Crystal record: RuNi2Si3 (P4/mmm)

This crystal was built from RuNi2Ga3 (P4/mmm) by replacing Ga by Si.

We optimised the atoms and lattice with plane-wave r2SCAN in our DFT code, keeping the symmetry. For comparison we relaxed it with the hybrid HSE06 (our DFT code), PBEsol (our DFT code) and the machine-learned potential MACE-MPA-0.

Computing times, on virtual CPUs of a shared AMD EPYC server
Method | k-points | One run
r2SCAN (our DFT code) | 12×12×5 | 35 s on 1 CPU
r2SCAN (VASP) | 12×12×5 | not given
PBEsol (our DFT code) | 12×12×5 | 27 s on 1 CPU
MVS (VASP) | 12×12×5 | not given
r2SCAN (our DFT code, second run) | 12×12×5 | 1.7 min on 1 CPU
HISS (our DFT code) | 10×10×4 | 68 s on 2 CPUs
HSE06 (our DFT code) | 10×10×4 | 73 s on 2 CPUs
MACE-MPA-0 | n/a | under 1 s on 1 CPU
One run is the wall time to compute the 6-atom cell from scratch, at fixed geometry with those k-points, plus any analysis of its bands, orbitals and charges, which differs between methods.

A machine-learned potential finds that this structure, once disturbed, distorts and gains at least 9 meV per atom. The properties listed below are for a state with no moment on Ni. HSE06 tends to make a metal's bands too wide and its moments too large, so a GGA is often nearer to measurement. The density of states is a broadened average over interpolated bands, and can be 20% or more from the value at the Fermi level itself.

The crystal is tetragonal (P4/mmm). Its primitive cell in JSON:
{"lattice_angstrom": [[2.9073, 0.0, 0.0], [0.0, 2.9073, 0.0], [0.0, 0.0, 8.1233]], "species": ["Ni", "Ni", "Si", "Si", "Si", "Ru"], "fractional": [[0.0, 0.0, 0.3387], [0.0, 0.0, 0.6613], [0.5, 0.5, 0.5], [0.5, 0.5, 0.1796], [0.5, 0.5, 0.8204], [0.0, 0.0, 0.0]]}

Property | r2SCAN | HSE06 | PBEsol | MACE-MPA-0
Formation energy (eV/atom) | −0.370 | −0.468 | −0.486 | −0.406
Volume per atom (Å³) | 11.44 | 11.41 | 11.46 | 11.61
Bulk modulus (GPa) | n/a | n/a | 221 | 218
Density of states at E_F (states/eV per atom) | 0.26 | 0.19 | 0.28 | n/a
Shear modulus (GPa) | n/a | n/a | 63 | 54
Debye temperature from elasticity (K) | n/a | n/a | 436 | 406
Highest phonon at Γ (cm⁻¹) | n/a | n/a | 416 | 334

It has no band gap in r2SCAN. It has none in HISS or HSE06 either.

At 0 K, PBEsol finds no imaginary vibration at the zone centre, though MACE-MPA-0 finds it unstable, with imaginary vibration in a supercell of 24 atoms (down to 59i cm⁻¹).